Mg2PbZn3S6 (P3m1)

This crystal was modelled from Mg2CdZn3S6 (P3m1; itself made from ZnS by substitution) by replacing Cd by Pb.

VASP relaxed the cell in r2SCAN, with PBE PAW potentials (Mg, S, Zn, Pb_d), a 450 eV cutoff, Gaussian smearing of 0.02 eV. That geometry also served for the hybrid HSE06@PBE (GPAW). A copy was also relaxed with LDA (VASP).

Computing times, on virtual CPUs of a shared server
Method | k-points | One run
r2SCAN (VASP) | 8×8×2 | not given
r2SCAN (GPAW) | 8×8×2 | 16 min on 8 CPUs
LDA (VASP) | 8×8×2 | not given
HSE06@PBE (GPAW) | 5×5×1 | 2.3 min on 4 CPUs
One run is the wall time to compute the 12-atom cell from scratch, at fixed geometry with those k-points, plus any analysis of its bands, orbitals and charges, which differs between methods.

A machine-learned potential finds that this structure, once disturbed, distorts and gains at least 23 meV per atom. The HSE06@PBE k-mesh misses a band edge, which was reached by a step of 0.18 eV along the r2SCAN bands. Spin-orbit coupling is left out of the properties listed below, though the crystal holds Pb. The formation energy's elemental references include the S8 molecule.

Band gap (eV): r2SCAN gives 1.46, HSE06@PBE gives 1.92, LDA gives 1.08
Formation energy (eV/atom): r2SCAN gives −1.075, LDA gives −0.967
Volume per atom (Å³): r2SCAN gives 22.57, LDA gives 21.59
Harmonic-mean electron mass (m_e): r2SCAN gives 1.011, LDA gives 0.894

In r2SCAN the gap is indirect; the valence edge is mainly S p; the conduction edge is mainly Pb p and S p.

At 0 K, the machine-learned potential PET-OMat-S+D3(BJ) finds it unstable, with imaginary vibration at the zone centre (down to 27i cm⁻¹).

The crystal is trigonal, P3m1 (No. 156), with a = 3.916 Å, c = 20.396 Å. Its sites are Mg 1c (2/3, 1/3, 0.1794), 1b (1/3, 2/3, 0.6409); S 1c (2/3, 1/3, 0.0577), 1b (1/3, 2/3, 0.5191), 1b (1/3, 2/3, 0.2185), 1c (2/3, 1/3, 0.6827), 1a (0, 0, 0.3683), 1a (0, 0, 0.9082); Zn 1b (1/3, 2/3, 0.3346), 1a (0, 0, 0.4843), 1a (0, 0, 0.0239); Pb 1c (2/3, 1/3, 0.8324).